Relaxed structures: Pd2Zn

Films of Pd2Zn with (010) faces were cut to different thicknesses. Each has the bulk's composition, and bare surfaces. The in-plane lattice was held at the bulk's, and all atoms relaxed.

The (010) surface of Pd2Zn (Pnma), 4.2 Å film, relaxed in PBE (VASP):
12
Lattice="7.85 0 0 0 5.4044 0 0 0 15.097" pbc="T T F"
Pd 0.588 1.334 6.375
Zn 3.37 1.338 6.448
Zn 0.555 4.04 6.448
Pd 3.337 4.036 6.375
Pd 5.879 0.006 6.729
Pd 5.896 2.708 6.729
Pd 1.954 2.696 8.368
Pd 1.971 5.399 8.368
Zn 7.295 1.365 8.649
Zn 4.48 4.067 8.649
Pd 4.513 1.368 8.722
Pd 7.262 4.07 8.722

The (010) surface of Pd2Zn (Pnma), 6.3 Å film, relaxed in PBE (VASP):
18
Lattice="7.85 0 0 0 5.4044 0 0 0 17.194" pbc="T T F"
Pd 5.653 0.158 6.547
Pd 0.558 0.988 6.538
Zn 3.176 1.028 6.486
Pd 6.122 2.86 6.547
Zn 0.749 3.73 6.486
Pd 3.367 3.69 6.538
Pd 4.48 1.743 8.597
Zn 7.071 1.66 8.597
Pd 1.789 2.506 8.597
Zn 4.704 4.362 8.597
Pd 7.295 4.445 8.597
Pd 2.136 5.208 8.597
Pd 5.653 0.158 10.647
Pd 6.122 2.86 10.647
Pd 0.558 0.988 10.656
Zn 3.176 1.028 10.708
Zn 0.749 3.73 10.708
Pd 3.367 3.69 10.656

The (010) surface of Pd2Zn (Pnma), 8.4 Å film, relaxed in PBE (VASP):
24
Lattice="7.85 0 0 0 5.4044 0 0 0 19.291" pbc="T T F"
Pd 0.526 1 6.535
Zn 3.165 1.052 6.485
Pd 3.399 3.702 6.535
Zn 0.76 3.754 6.485
Pd 5.643 0.188 6.575
Pd 6.132 2.89 6.575
Zn 7.08 1.702 8.642
Pd 4.49 1.777 8.597
Pd 1.784 2.501 8.552
Zn 4.695 4.404 8.642
Pd 7.285 4.479 8.597
Pd 2.141 5.203 8.552
Zn 3.155 1.001 10.649
Zn 0.77 3.703 10.649
Pd 5.709 0.202 10.739
Pd 0.565 0.926 10.694
Pd 6.066 2.904 10.739
Pd 3.36 3.628 10.694
Pd 1.718 2.514 12.716
Pd 2.207 5.216 12.716
Pd 4.451 1.702 12.756
Zn 7.09 1.65 12.806
Zn 4.685 4.352 12.806
Pd 7.324 4.404 12.756
